Relaxed structures: MgZn2O3

The amount of Al in MgZn2O3 was varied, by putting it in place of one Zn atom in cells of 30 and 12 atoms. In each cell the atoms and the lattice relaxed.

MgZn2O3 (I4/mmm), relaxed in SG4 (VASP):
{"group": "I4/mmm", "cell": {"a": 3.012, "c": 12.74}, "sites": [["Mg", "2a", 0, 0, 0], ["O", "2b", 0, 0, 0.5], ["O", "4e", 0, 0, 0.1654], ["Zn", "4e", 0, 0, 0.3325]]}

MgZn2O3 (I4/mmm), relaxed in r2SCAN+D4 (our DFT code):
{"group": "I4/mmm", "cell": {"a": 2.998, "c": 12.696}, "sites": [["Mg", "2a", 0, 0, 0], ["O", "2b", 0, 0, 0.5], ["O", "4e", 0, 0, 0.1654], ["Zn", "4e", 0, 0, 0.3327]]}

MgZn2O3 (I4/mmm), relaxed in HSE06 (VASP):
{"group": "I4/mmm", "cell": {"a": 3.013, "c": 12.767}, "sites": [["Mg", "2a", 0, 0, 0], ["O", "2b", 0, 0, 0.5], ["O", "4e", 0, 0, 0.1651], ["Zn", "4e", 0, 0, 0.333]]}

Al substituting for Zn in MgZn2O3 (I4/mmm), 10% Al, relaxed in r2SCAN (our DFT code):
{"group": "I4", "cell": {"a": 6.744, "c": 12.759}, "sites": [["Al", "2a", 0, 0, 0.4663], ["Mg", "2a", 0, 0, 0.7988], ["Mg", "8c", 0.0998, 0.3005, 0.3], ["O", "2a", 0, 0, 0.3125], ["O", "2a", 0, 0, 0.6219], ["O", "2a", 0, 0, 0.9639], ["O", "8c", 0.0864, 0.2764, 0.4646], ["O", "8c", 0.0974, 0.2986, 0.8008], ["O", "8c", 0.0979, 0.2976, 0.1351], ["Zn", "2a", 0, 0, 0.1317], ["Zn", "8c", 0.0999, 0.3018, 0.6329], ["Zn", "8c", 0.1018, 0.2979, 0.9678]]}

Al substituting for Zn in MgZn2O3 (I4/mmm), 10% Al, relaxed in PBEsol (our DFT code):
{"group": "I4", "cell": {"a": 6.752, "c": 12.74}, "sites": [["Al", "2a", 0, 0, 0.467], ["Mg", "2a", 0, 0, 0.7982], ["Mg", "8c", 0.0998, 0.3006, 0.3], ["O", "2a", 0, 0, 0.3125], ["O", "2a", 0, 0, 0.6225], ["O", "2a", 0, 0, 0.9641], ["O", "8c", 0.0862, 0.2769, 0.4651], ["O", "8c", 0.0976, 0.2988, 0.8008], ["O", "8c", 0.0976, 0.2975, 0.1345], ["Zn", "2a", 0, 0, 0.1318], ["Zn", "8c", 0.1, 0.302, 0.6327], ["Zn", "8c", 0.1015, 0.2977, 0.9679]]}

Al substituting for Zn in MgZn2O3 (I4/mmm), 10% Al, relaxed in SG4 (VASP):
{"group": "I4", "cell": {"a": 6.753, "c": 12.757}, "sites": [["Al", "2a", 0, 0, 0.4666], ["Mg", "2a", 0, 0, 0.7983], ["Mg", "8c", 0.1, 0.3006, 0.3], ["O", "2a", 0, 0, 0.3125], ["O", "2a", 0, 0, 0.6219], ["O", "2a", 0, 0, 0.9638], ["O", "8c", 0.0865, 0.2766, 0.4646], ["O", "8c", 0.0974, 0.2986, 0.8008], ["O", "8c", 0.098, 0.2976, 0.1352], ["Zn", "2a", 0, 0, 0.1322], ["Zn", "8c", 0.1, 0.3017, 0.6326], ["Zn", "8c", 0.1001, 0.2981, 0.968]]}

Al substituting for Zn in MgZn2O3 (I4/mmm), 10% Al, relaxed in r2SCAN+D4 (our DFT code):
{"group": "I4", "cell": {"a": 6.725, "c": 12.721}, "sites": [["Al", "2a", 0, 0, 0.8663], ["Mg", "2a", 0, 0, 0.1987], ["Mg", "8c", 0.0998, 0.3006, 0.7], ["O", "2a", 0, 0, 0.0221], ["O", "2a", 0, 0, 0.3639], ["O", "2a", 0, 0, 0.7122], ["O", "8c", 0.0866, 0.2766, 0.8645], ["O", "8c", 0.0974, 0.2986, 0.2007], ["O", "8c", 0.098, 0.2977, 0.5352], ["Zn", "2a", 0, 0, 0.532], ["Zn", "8c", 0.0999, 0.3018, 0.0329], ["Zn", "8c", 0.1013, 0.2979, 0.3678]]}

Al substituting for Zn in MgZn2O3 (I4/mmm), 10% Al, relaxed in HSE06 (VASP):
{"group": "I4", "cell": {"a": 6.762, "c": 12.787}, "sites": [["Al", "2a", 0, 0, 0.4658], ["Mg", "2a", 0, 0, 0.7994], ["Mg", "8c", 0.0996, 0.3005, 0.3001], ["O", "2a", 0, 0, 0.312], ["O", "2a", 0, 0, 0.6214], ["O", "2a", 0, 0, 0.9638], ["O", "8c", 0.0858, 0.2755, 0.4641], ["O", "8c", 0.0971, 0.2984, 0.8008], ["O", "8c", 0.0987, 0.2982, 0.1357], ["Zn", "2a", 0, 0, 0.1321], ["Zn", "8c", 0.0998, 0.3015, 0.6331], ["Zn", "8c", 0.1032, 0.2976, 0.9677]]}

Al substituting for Zn in MgZn2O3 (I4/mmm), 25% Al, relaxed in r2SCAN (our DFT code):
12
Lattice="-2.8691 2.8691 0 -2.8074 -2.8074 0 -1.4037 -1.4037 7.7585" pbc="T T T"
O -1.404 -1.404 0.22
Zn -1.404 -1.404 2.324
Zn -4.242 -1.373 2.618
O -2.807 -2.807 2.791
O -2.838 0.031 3.408
Zn -2.807 -2.807 4.791
Al -2.838 0.031 5.255
O -4.242 -1.373 5.369
O -1.404 -1.404 5.395
O -2.838 0.031 7.156
Mg -4.242 -1.373 7.497
Mg -1.404 -1.404 7.483

Al substituting for Zn in MgZn2O3 (I4/mmm), 25% Al, relaxed in PBEsol (our DFT code):
12
Lattice="-2.8667 2.8667 0 -2.8325 -2.8325 0 -1.4162 -1.4162 7.6668" pbc="T T T"
O -1.416 -1.416 0.227
Zn -1.416 -1.416 2.306
Zn -4.266 -1.399 2.566
O -2.832 -2.832 2.731
O -2.85 0.017 3.331
Zn -2.832 -2.832 4.736
Al -2.85 0.017 5.187
O -4.266 -1.399 5.304
O -1.416 -1.416 5.329
O -2.85 0.017 7.096
Mg -4.266 -1.399 7.421
Mg -1.416 -1.416 7.432

Al substituting for Zn in MgZn2O3 (I4/mmm), 25% Al, relaxed in SG4 (VASP):
12
Lattice="-2.8685 2.8685 0 -2.8406 -2.8406 0 -1.4203 -1.4203 7.623" pbc="T T T"
O -1.42 -1.42 0.208
Zn -1.42 -1.42 2.294
Zn -4.275 -1.406 2.538
O -2.841 -2.841 2.696
O -2.855 0.014 3.312
Zn -2.841 -2.841 4.714
Al -2.855 0.014 5.164
O -4.275 -1.406 5.279
O -1.42 -1.42 5.303
O -2.855 0.014 7.069
Mg -4.275 -1.406 7.383
Mg -1.42 -1.42 7.401

Al substituting for Zn in MgZn2O3 (I4/mmm), 25% Al, relaxed in r2SCAN+D4 (our DFT code):
12
Lattice="-2.8601 2.8601 0 -2.8076 -2.8076 0 -1.4038 -1.4038 7.6966" pbc="T T T"
O -1.404 -1.404 0.217
Zn -1.404 -1.404 2.309
Zn -4.238 -1.378 2.575
O -2.808 -2.808 2.761
O -2.834 0.026 3.37
Zn -2.808 -2.808 4.758
Al -2.834 0.026 5.213
O -4.238 -1.378 5.328
O -1.404 -1.404 5.352
O -2.834 0.026 7.112
Mg -4.238 -1.378 7.443
Mg -1.404 -1.404 7.438

Al substituting for Zn in MgZn2O3 (I4/mmm), 25% Al, relaxed in HSE06 (VASP):
12
Lattice="-2.8858 2.8858 0 -2.7951 -2.7951 0 -1.3976 -1.3976 7.8542" pbc="T T T"
O -1.398 -1.398 0.204
Zn -1.398 -1.398 2.318
Zn -4.238 -1.352 2.71
O -2.795 -2.795 2.837
O -2.84 0.045 3.484
Zn -2.795 -2.795 4.847
Al -2.84 0.045 5.329
O -4.238 -1.352 5.439
O -1.398 -1.398 5.473
O -2.84 0.045 7.228
Mg -1.398 -1.398 7.541
Mg -4.238 -1.352 7.57
